Crystal record: HfZr3Mo2Si4 (Cm)

HfZr3Mo2Si4 was modelled from Hf2MoSi2 (P4/mbm) by replacing 75% of the Hf by Zr in an ordered pattern, then rearranging the Zr and Hf atoms into a pattern of space group Cm.

We optimised the atoms and lattice with plane-wave r2SCAN in our DFT code, keeping the symmetry. We then ran the hybrid HSE06 (our DFT code) on the result. For comparison we relaxed it with PBEsol (our DFT code).

Computing times, on virtual CPUs of a shared AMD EPYC server
Method | k-points | One run
r2SCAN (our DFT code) | 5×5×5 | 2.6 min on 2 CPUs
r2SCAN (GPAW) | 5×5×5 | not given
PBEsol (our DFT code) | 5×5×5 | 3.2 min on 1 CPU
r2SCAN+SOC (our DFT code) | 5×5×5 | 3.6 min on 6 CPUs
HSE06 (our DFT code) | 5×5×5 | 4.4 min on 12 CPUs
One run is the wall time to compute the 20-atom cell from scratch, at fixed geometry with those k-points, plus any analysis of its bands, orbitals and charges, which differs between methods.

HSE06 tends to make a metal's bands too wide and its moments too large, so a GGA is often nearer to measurement. The density of states is a broadened average over interpolated bands, and can be 20% or more from the value at the Fermi level itself.

Property | r2SCAN | HSE06 | PBEsol
Formation energy (eV/atom) | −0.839 | n/a | −0.857
Volume per atom (Å³) | 16.98 | n/a | 16.63
Density of states within 0.4 eV of E_F (states/eV per atom) | 0.36 | 0.27 | 0.40

It has no band gap in r2SCAN, and the states at the Fermi level are mainly Mo d and Zr d. It has none in HSE06 either.

At 0 K, the machine-learned potential PET-OMat-S finds no imaginary vibration at the zone centre.

data_HfZr3Mo2Si4
_symmetry_space_group_name_H-M 'Cm'
_symmetry_Int_Tables_number 8
_cell_length_a 13.399
_cell_length_b 7.567
_cell_length_c 9.475
_cell_angle_alpha 90
_cell_angle_beta 135
_cell_angle_gamma 90
loop_
_atom_site_label
_atom_site_fract_x
_atom_site_fract_y
_atom_site_fract_z
Si1 0.2502 0.2507 0.6263
Si2 0.2502 0.2496 0.3717
Si3 0.1237 0.2495 0.8733
Si4 0.3783 0.2484 0.1279
Mo1 0.0011 0.25 0.0007
Mo2 0.0002 0.2535 0.4989
Zr1 0.2506 0 0.8247
Zr2 0.7511 0 0.8256
Zr3 0.7511 0 0.1755
Hf1 0.2507 0 0.1748
Zr4 0.9256 0 0.6743
Zr5 0.4253 0 0.6745
Zr6 0.0753 0 0.3245
Hf2 0.5759 0 0.3246